Nb3W2Mo2 (R-3m)

The starting structure is a calculated one from the Alexandria database (agm005555990).

Method
Our DFT code relaxed the cell in r2SCAN, with our DFT code's soft PAW datasets, plane waves to 500 eV, Gaussian smearing of 0.1 eV. A copy was also relaxed with PBEsol (our DFT code) and the machine-learned potential PET-OMAD-S.

Computing times, on virtual CPUs of a shared AMD EPYC server
Method | k-points | One run
r2SCAN (our DFT code) | 9×9×9 | 57 s on 1 CPU
r2SCAN (VASP) | 9×9×9 | not given
PBEsol (our DFT code) | 9×9×9 | 36 s on 1 CPU
r2SCAN+SOC (our DFT code) | 9×9×9 | 72 s on 2 CPUs
HSE06 (our DFT code) | 9×9×9 | 50 s on 12 CPUs
HISS (our DFT code) | 9×9×9 | 52 s on 12 CPUs
PET-OMAD-S | n/a | under 1 s on 1 CPU
One run is the wall time to compute the 7-atom cell from scratch, at fixed geometry with those k-points, plus any analysis of its bands, orbitals and charges, which differs between methods.

The density of states is a broadened average over interpolated bands, and can be 20% or more from the value at the Fermi level itself.

Properties
Formation energy (eV/atom): r2SCAN gives −0.087, PBEsol gives −0.093, PET-OMAD-S gives −0.068
Volume per atom (Å³): r2SCAN gives 16.55, PBEsol gives 16.21, PET-OMAD-S gives 16.26
Bulk modulus (GPa): PBEsol gives 252, PET-OMAD-S gives 221
Density of states at E_F (states/eV per atom): r2SCAN gives 0.52, PBEsol gives 0.52
Shear modulus (GPa): PBEsol gives 104, PET-OMAD-S gives 73
Debye temperature from elasticity (K): PBEsol gives 383, PET-OMAD-S gives 323
Highest phonon at Γ (cm⁻¹): PBEsol gives 256, PET-OMAD-S gives 237

It has no band gap in r2SCAN, and the states at the Fermi level are mainly Nb d, W d and Mo d. It has none in HSE06 or HISS either.

Stability
At 0 K, PBEsol finds no imaginary vibration at the zone centre.

Structure
data_Nb3W2Mo2
_symmetry_space_group_name_H-M 'R-3m'
_symmetry_Int_Tables_number 166
_cell_length_a 4.536
_cell_length_b 4.536
_cell_length_c 19.502
_cell_angle_alpha 90
_cell_angle_beta 90
_cell_angle_gamma 120
loop_
_atom_site_label
_atom_site_fract_x
_atom_site_fract_y
_atom_site_fract_z
Nb1 0 0 0
Nb2 0 0 0.1441
Mo1 0 0 0.2859
W1 0 0 0.427